Relaxed structures: NbIr8

One point defect at a time was put into NbIr8: Ir vacancy (next to 10 Ir and 2 Nb); Ir vacancy (next to 11 Ir and 1 Nb); Nb-on-Ir antisite (next to 11 Ir and 1 Nb). The perfect cell has 27 atoms. Its lattice was held, and the atoms relaxed.

NbIr8 (I4/mmm), relaxed in r2SCAN:
{"group": "I4/mmm", "cell": {"a": 8.214, "c": 3.873}, "sites": [["Ir", "8h", 0.1651, 0.1651, 0.5], ["Ir", "8i", 0, 0.3326, 0], ["Nb", "2a", 0, 0, 0]]}

A neutral Ir vacancy (next to 10 Ir and 2 Nb) in NbIr8 (I4/mmm), 27-atom cell, relaxed in r2SCAN:
{"group": "Fmm2", "cell": {"a": 11.616, "b": 11.618, "c": 11.616}, "sites": [["Ir", "4a", 0, 0, 0.6633], ["Ir", "8c", 0, 0.1646, 0.1691], ["Ir", "8c", 0, 0.1684, 0.8349], ["Ir", "8d", 0.1669, 0, 0.8339], ["Ir", "8d", 0.1684, 0, 0.4983], ["Ir", "8d", 0.169, 0, 0.1661], ["Ir", "16e", 0.1644, 0.1669, 0.0015], ["Ir", "16e", 0.1652, 0.1677, 0.6657], ["Ir", "16e", 0.1688, 0.1658, 0.3328], ["Nb", "4a", 0, 0, 0.0015], ["Nb", "8c", 0, 0.1645, 0.4978]]}

A neutral Ir vacancy (next to 10 Ir and 2 Nb) in NbIr8 (I4/mmm), 27-atom cell, relaxed in PBEsol:
{"group": "Fmm2", "cell": {"a": 11.567, "b": 11.569, "c": 11.567}, "sites": [["Ir", "4a", 0, 0, 0.6638], ["Ir", "8c", 0, 0.1652, 0.1688], ["Ir", "8c", 0, 0.1684, 0.8345], ["Ir", "8d", 0.167, 0, 0.8338], ["Ir", "8d", 0.1684, 0, 0.1665], ["Ir", "8d", 0.1688, 0, 0.4986], ["Ir", "16e", 0.1646, 0.167, 0.0014], ["Ir", "16e", 0.1653, 0.1674, 0.6657], ["Ir", "16e", 0.1685, 0.1657, 0.3329], ["Nb", "4a", 0, 0, 0.0015], ["Nb", "8c", 0, 0.1644, 0.4978]]}

A neutral Ir vacancy (next to 11 Ir and 1 Nb) in NbIr8 (I4/mmm), 27-atom cell, relaxed in r2SCAN:
{"group": "Imm2", "cell": {"a": 8.214, "b": 11.618, "c": 8.214}, "sites": [["Ir", "2a", 0, 0, 0.3385], ["Ir", "4c", 0.1648, 0.5, 0.1663], ["Ir", "4c", 0.1676, 0.5, 0.837], ["Ir", "4c", 0.1685, 0.5, 0.4985], ["Ir", "4d", 0, 0.3322, 0.6672], ["Ir", "4d", 0, 0.3342, 0.3327], ["Ir", "8e", 0.1642, 0.1665, 0.1656], ["Ir", "8e", 0.166, 0.1688, 0.8341], ["Ir", "8e", 0.167, 0.1675, 0.4992], ["Nb", "2a", 0, 0, 0.995], ["Nb", "4d", 0, 0.3337, 0.0005]]}

A neutral Ir vacancy (next to 11 Ir and 1 Nb) in NbIr8 (I4/mmm), 27-atom cell, relaxed in PBEsol:
{"group": "Imm2", "cell": {"a": 8.179, "b": 11.569, "c": 8.179}, "sites": [["Ir", "2a", 0, 0, 0.3375], ["Ir", "4c", 0.1656, 0.5, 0.1664], ["Ir", "4c", 0.1677, 0.5, 0.8365], ["Ir", "4c", 0.1683, 0.5, 0.4987], ["Ir", "4d", 0, 0.3322, 0.6673], ["Ir", "4d", 0, 0.334, 0.3328], ["Ir", "8e", 0.1646, 0.1664, 0.1656], ["Ir", "8e", 0.1663, 0.1685, 0.8336], ["Ir", "8e", 0.167, 0.1671, 0.4998], ["Nb", "2a", 0, 0, 0.9946], ["Nb", "4d", 0, 0.3336, 0.0006]]}

A neutral Nb-on-Ir antisite (next to 11 Ir and 1 Nb) in NbIr8 (I4/mmm), 27-atom cell, relaxed in r2SCAN:
{"group": "Imm2", "cell": {"a": 8.214, "b": 11.618, "c": 8.214}, "sites": [["Ir", "2a", 0, 0, 0.3333], ["Ir", "4c", 0.1647, 0.5, 0.8367], ["Ir", "4c", 0.1655, 0.5, 0.1657], ["Ir", "4c", 0.1682, 0.5, 0.4997], ["Ir", "4d", 0, 0.3307, 0.6684], ["Ir", "4d", 0, 0.3346, 0.3332], ["Ir", "8e", 0.1649, 0.1624, 0.8326], ["Ir", "8e", 0.1659, 0.1667, 0.1667], ["Ir", "8e", 0.1677, 0.168, 0.499], ["Nb", "2a", 0, 0, 0.0093], ["Nb", "2a", 0, 0, 0.6556], ["Nb", "4d", 0, 0.3321, 0.0003]]}

A neutral Nb-on-Ir antisite (next to 11 Ir and 1 Nb) in NbIr8 (I4/mmm), 27-atom cell, relaxed in PBEsol:
{"group": "Imm2", "cell": {"a": 8.179, "b": 11.569, "c": 8.179}, "sites": [["Ir", "2a", 0, 0, 0.3333], ["Ir", "4c", 0.1651, 0.5, 0.8363], ["Ir", "4c", 0.1659, 0.5, 0.1658], ["Ir", "4c", 0.1682, 0.5, 0.4999], ["Ir", "4d", 0, 0.3312, 0.6682], ["Ir", "4d", 0, 0.3347, 0.3331], ["Ir", "8e", 0.1652, 0.1631, 0.8327], ["Ir", "8e", 0.166, 0.1668, 0.1667], ["Ir", "8e", 0.1675, 0.168, 0.4992], ["Nb", "2a", 0, 0, 0.0086], ["Nb", "2a", 0, 0, 0.6568], ["Nb", "4d", 0, 0.3323, 0.0003]]}
